Relaxed structures: TaC

The outermost plane of Ta on both faces of a (110) film of TaC was replaced by Ti, Zr or Nb. The film has 10 atoms in its cell. They relaxed, at the in-plane lattice that an earlier step gave it.

A (110) film of TaC, about 8 Å thick, relaxed in PBEsol (GPAW):
10
Lattice="4.7931 0 0 0 3.3892 0 0 0 19.7787" pbc="T T F"
C 1.177 0 6.435
Ta 2.211 1.695 6.728
Ta 0.092 0 8.18
C 3.649 1.695 8.166
C 1.27 0 9.889
Ta 2.446 1.695 9.889
Ta 0.092 0 11.599
C 3.649 1.695 11.613
Ta 2.211 1.695 13.051
C 1.177 0 13.343

A (110) film of TaC, about 8 Å thick, with Ti for the outermost Ta, relaxed in PBEsol (GPAW):
10
Lattice="4.7931 0 0 0 3.3892 0 0 0 19.909" pbc="T T F"
C 1.229 0 6.622
Ti 2.226 1.695 6.784
Ta 0.056 0 8.247
C 3.624 1.695 8.237
C 1.264 0 9.955
Ta 2.441 1.695 9.955
Ta 0.056 0 11.662
C 3.624 1.695 11.672
Ti 2.226 1.695 13.125
C 1.229 0 13.287

A (110) film of TaC, about 8 Å thick, with Zr for the outermost Ta, relaxed in PBEsol (GPAW):
10
Lattice="4.7931 0 0 0 3.3892 0 0 0 19.909" pbc="T T F"
C 1.076 0 6.496
Zr 2.319 1.695 6.576
Ta 0.074 0 8.249
C 3.646 1.695 8.256
C 1.285 0 9.955
Ta 2.458 1.695 9.955
Ta 0.074 0 11.66
C 3.646 1.695 11.653
Zr 2.319 1.695 13.333
C 1.076 0 13.413

A (110) film of TaC, about 8 Å thick, with Nb for the outermost Ta, relaxed in PBEsol (GPAW):
10
Lattice="4.7931 0 0 0 3.3892 0 0 0 19.909" pbc="T T F"
C 1.185 0 6.524
Nb 2.223 1.695 6.772
C 3.639 1.695 8.227
Ta 0.082 0 8.254
C 1.265 0 9.955
Ta 2.452 1.695 9.955
Ta 0.082 0 11.656
C 3.639 1.695 11.682
Nb 2.223 1.695 13.137
C 1.185 0 13.385
